Tetragonal Li8Ge from first principles

This crystal was modelled from Cu8Si (I4/mmm) by replacing Cu by Li, then replacing Si by Ge.

VASP relaxed the cell in r2SCAN, with PBE PAW potentials (Li_sv, Ge_d), a 520 eV cutoff, Gaussian smearing of 0.1 eV. That geometry also served for RPA@r2SCAN (VASP). A copy was also relaxed with the machine-learned potential PET-OMAD-S.

Computing times, on virtual CPUs of a shared Intel Xeon server
Method | k-points | One run
r2SCAN (VASP) | 8×8×8 | not given
r2SCAN (GPAW) | 8×8×8 | 3.7 min on 2 CPUs
r2SCAN+rVV10 (VASP) | 8×8×8 | not given
OFR2 (VASP) | 8×8×8 | not given
HSE06 (VASP) | 8×8×8 | not given
RPA@r2SCAN (VASP) | n/a | not given
PET-OMAD-S | n/a | under 1 s on 1 CPU
One run is the wall time to compute the 9-atom cell from scratch, at fixed geometry with those k-points, plus any analysis of its bands, orbitals and charges, which differs between methods. HSE06 (VASP) takes its exact exchange from every second k-point along each axis. The RPA's time for a cell covers about twenty starts of its program, on the primitive cell and several k-meshes, which count as one run.

The RPA's numerical error is about 5 meV per atom in a crystal with a clear gap and 15 in one without, or at times three times that, so it doesn't resolve smaller differences. The density of states is a broadened average over interpolated bands, and can be 20% or more from the value at the Fermi level itself.

The crystal is tetragonal (I4/mmm). Its primitive cell in fractional coordinates:
a, b, c = 6.383, 6.383, 6.383 Å; α, β, γ = 96.86°, 96.86°, 139.55°
Ge 0 0 0
Li 0.35 0.35 0.7
Li 0.65 0.65 0.3
Li 0.35 0.65 0
Li 0.65 0.35 0
Li 0 0.3146 0.3146
Li 0 0.6854 0.6854
Li 0.3146 0 0.3146
Li 0.6854 0 0.6854

At 0 K, local-orbital PBEsol in the program SIESTA finds almost no stiffness against one strain.

Method | Formation energy (eV/atom) | Volume per atom (Å³) | Density of states at E_F (states/eV per atom) | Highest phonon at Γ (cm⁻¹)
r2SCAN | −0.157 | 17.59 | 0.29 | n/a
RPA@r2SCAN | −0.134 | n/a | n/a | n/a
PET-OMAD-S | −0.142 | 17.37 | n/a | 386

It has no band gap in r2SCAN. It has none in HSE06 either. In GPAW, r2SCAN gives a volume per atom of 18.07 Å³.